Relaxed structures: CaY2GaO

In CaY2GaO, every Ca atom was replaced by Mg or Cd. Each began in the structure of CaY2GaO, and the atoms and the lattice relaxed within its symmetry.

CaY2GaO (P4/mmm), relaxed in r2SCAN-L (VASP):
{"group": "P4/mmm", "cell": {"a": 4.705, "c": 4.671}, "sites": [["Ca", "1a", 0, 0, 0], ["Ga", "1c", 0.5, 0.5, 0], ["O", "1b", 0, 0, 0.5], ["Y", "2e", 0, 0.5, 0.5]]}

CaY2GaO (P4/mmm), relaxed in LDA (CP2K):
{"group": "P4/mmm", "cell": {"a": 4.609, "c": 4.596}, "sites": [["Ca", "1a", 0, 0, 0], ["Ga", "1c", 0.5, 0.5, 0], ["O", "1b", 0, 0, 0.5], ["Y", "2e", 0, 0.5, 0.5]]}

MgY2GaO (P4/mmm), relaxed in PBEsol (our DFT code):
{"group": "P4/mmm", "cell": {"a": 4.7, "c": 4.21}, "sites": [["Ga", "1c", 0.5, 0.5, 0], ["Mg", "1a", 0, 0, 0], ["O", "1b", 0, 0, 0.5], ["Y", "2e", 0, 0.5, 0.5]]}

MgY2GaO (P4/mmm), relaxed in r2SCAN-L (VASP):
{"group": "P4/mmm", "cell": {"a": 4.762, "c": 4.157}, "sites": [["Ga", "1c", 0.5, 0.5, 0], ["Mg", "1a", 0, 0, 0], ["O", "1b", 0, 0, 0.5], ["Y", "2e", 0, 0.5, 0.5]]}

MgY2GaO (P4/mmm), relaxed in LDA (CP2K):
{"group": "P4/mmm", "cell": {"a": 4.629, "c": 4.23}, "sites": [["Ga", "1c", 0.5, 0.5, 0], ["Mg", "1a", 0, 0, 0], ["O", "1b", 0, 0, 0.5], ["Y", "2e", 0, 0.5, 0.5]]}

CdY2GaO (P4/mmm), unstable to distortion according to a learned potential, relaxed in PBEsol (our DFT code):
{"group": "P4/mmm", "cell": {"a": 4.571, "c": 4.733}, "sites": [["Cd", "1a", 0, 0, 0], ["Ga", "1c", 0.5, 0.5, 0], ["O", "1b", 0, 0, 0.5], ["Y", "2e", 0, 0.5, 0.5]]}

CdY2GaO (P4/mmm), unstable to distortion according to a learned potential, relaxed in r2SCAN-L (VASP):
{"group": "P4/mmm", "cell": {"a": 4.616, "c": 4.78}, "sites": [["Cd", "1a", 0, 0, 0], ["Ga", "1c", 0.5, 0.5, 0], ["O", "1b", 0, 0, 0.5], ["Y", "2e", 0, 0.5, 0.5]]}

CdY2GaO (P4/mmm), unstable to distortion according to a learned potential, relaxed in LDA (CP2K):
{"group": "P4/mmm", "cell": {"a": 4.517, "c": 4.696}, "sites": [["Cd", "1a", 0, 0, 0], ["Ga", "1c", 0.5, 0.5, 0], ["O", "1b", 0, 0, 0.5], ["Y", "2e", 0, 0.5, 0.5]]}
